Relaxed structures: W4SSe7

One point defect at a time was put into W4SSe7: S-on-W antisite (site 1 of 4); S interstitial; W interstitial. The perfect cell has 36 atoms. Its lattice was held, and the atoms relaxed.

W4SSe7 (P3m1), relaxed in rev-vdW-DF2 (VASP):
{"group": "P3m1", "cell": {"a": 3.285, "c": 26.018}, "sites": [["S", "1c", "2/3", "1/3", 0.6879], ["Se", "1b", "1/3", "2/3", 0.3114], ["Se", "1b", "1/3", "2/3", 0.4416], ["Se", "1b", "1/3", "2/3", 0.8071], ["Se", "1b", "1/3", "2/3", 0.9373], ["Se", "1c", "2/3", "1/3", 0.0592], ["Se", "1c", "2/3", "1/3", 0.1894], ["Se", "1c", "2/3", "1/3", 0.5637], ["W", "1b", "1/3", "2/3", 0.1244], ["W", "1b", "1/3", "2/3", 0.6293], ["W", "1c", "2/3", "1/3", 0.3765], ["W", "1c", "2/3", "1/3", 0.8722]]}

A neutral S-on-W antisite (site 1 of 4) in W4SSe7 (P3m1), 36-atom cell, relaxed in rev-vdW-DF2 (VASP):
36
Lattice="0 5.6899 0 -4.9276 -2.845 0 0 0 26.0184" pbc="T T T"
Se -3.294 -1.892 1.659
Se -1.653 0.953 1.659
Se -0.01 3.798 1.659
W -1.652 -0.943 3.354
W -3.295 1.901 3.354
W -0.01 1.901 3.353
Se -3.295 -1.892 5.047
Se -1.65 0.955 5.047
Se -0.01 3.796 5.047
S -1.57 -0.814 8.067
S -3.366 1.766 8.067
S -0.03 1.913 8.114
W -1.628 1.013 9.591
W -0.05 3.747 9.591
S -2.6 3.397 9.651
Se -1.61 -0.838 11.319
Se -3.365 1.812 11.319
Se -0.077 1.94 11.387
Se -3.311 -1.883 14.497
Se -1.67 0.961 14.498
Se -0.025 3.809 14.498
W -1.668 -0.934 16.193
W -3.311 1.911 16.193
W -0.027 1.911 16.189
Se -3.312 -1.882 17.886
Se -1.668 0.963 17.887
Se -0.026 3.807 17.887
Se -1.659 -0.94 21.087
Se -3.302 1.905 21.087
Se -0.017 1.905 21.088
W -3.301 -1.888 22.782
W -1.659 0.957 22.782
W -0.016 3.802 22.782
Se -1.659 -0.94 24.476
Se -3.301 1.905 24.476
Se -0.016 1.905 24.476

A neutral S interstitial in W4SSe7 (P3m1), 36-atom cell, relaxed in rev-vdW-DF2 (VASP):
37
Lattice="0 5.6899 0 -4.9276 -2.845 0 0 0 26.0184" pbc="T T T"
Se -1.728 0.847 1.548
Se -3.371 3.693 1.548
Se -0.086 3.692 1.548
W -3.375 1.793 3.228
W -0.09 1.794 3.229
W -1.732 4.638 3.229
Se -1.737 0.844 4.91
Se -3.379 3.687 4.91
Se -0.092 3.689 4.912
S -3.502 1.72 7.727
S -0.22 1.718 7.682
S -1.863 4.563 7.682
W -3.511 -2.027 9.213
W -1.824 0.741 9.213
W -0.26 3.592 9.213
Se -3.499 1.722 10.821
Se -0.226 1.717 10.943
Se -1.867 4.559 10.943
Se -4.301 1.259 13.242
Se -1.465 1.01 15.074
Se -3.099 3.839 15.074
S -4.743 1.004 15.43
W -4.741 -0.96 16.807
W -1.515 -0.858 16.807
W -3.048 1.982 16.822
Se -4.752 0.998 18.465
Se -1.457 1 18.517
Se -3.103 3.852 18.517
Se -4.865 -0.962 21.352
Se -3.225 1.88 21.35
Se -1.578 4.726 21.352
W -4.869 0.931 23.033
W -1.585 0.931 23.031
W -3.227 3.775 23.031
Se -4.873 -0.969 24.715
Se -3.23 1.877 24.716
Se -1.588 4.722 24.715

A neutral W interstitial in W4SSe7 (P3m1), 36-atom cell, relaxed in rev-vdW-DF2 (VASP):
37
Lattice="0 5.6899 0 -4.9276 -2.845 0 0 0 26.0184" pbc="T T T"
Se -4.868 0.705 1.645
Se -1.583 0.705 1.644
Se -3.225 3.55 1.644
W -4.864 -1.194 3.331
W -3.222 1.651 3.331
W -1.579 4.496 3.331
Se -4.861 0.701 5.016
Se -1.576 0.701 5.016
Se -3.218 3.546 5.016
S -4.737 -1.278 7.882
S -3.09 1.574 7.884
S -1.446 4.414 7.885
W -4.724 0.614 9.399
W -1.449 0.621 9.402
W -3.092 3.47 9.401
Se -4.742 -1.285 11.103
Se -3.088 1.581 11.101
Se -1.429 4.401 11.091
Se -2.899 -0.399 13.766
Se -4.559 2.379 14.322
Se -1.144 2.444 14.336
W -1.653 0.361 15.721
W -4.045 -1.26 15.75
W -4.099 1.783 16.708
W -1.566 3.016 16.722
Se -3.574 -1.858 18.137
Se -2.068 0.927 18.108
Se -0.305 3.74 18.679
Se -0.121 1.75 21.329
Se -3.397 1.768 21.328
Se -1.776 4.616 21.341
W -1.761 0.818 23.025
W -3.406 3.652 23.025
W -0.115 3.656 23.01
Se -3.404 1.756 24.71
Se -0.114 1.763 24.708
Se -1.754 4.602 24.705
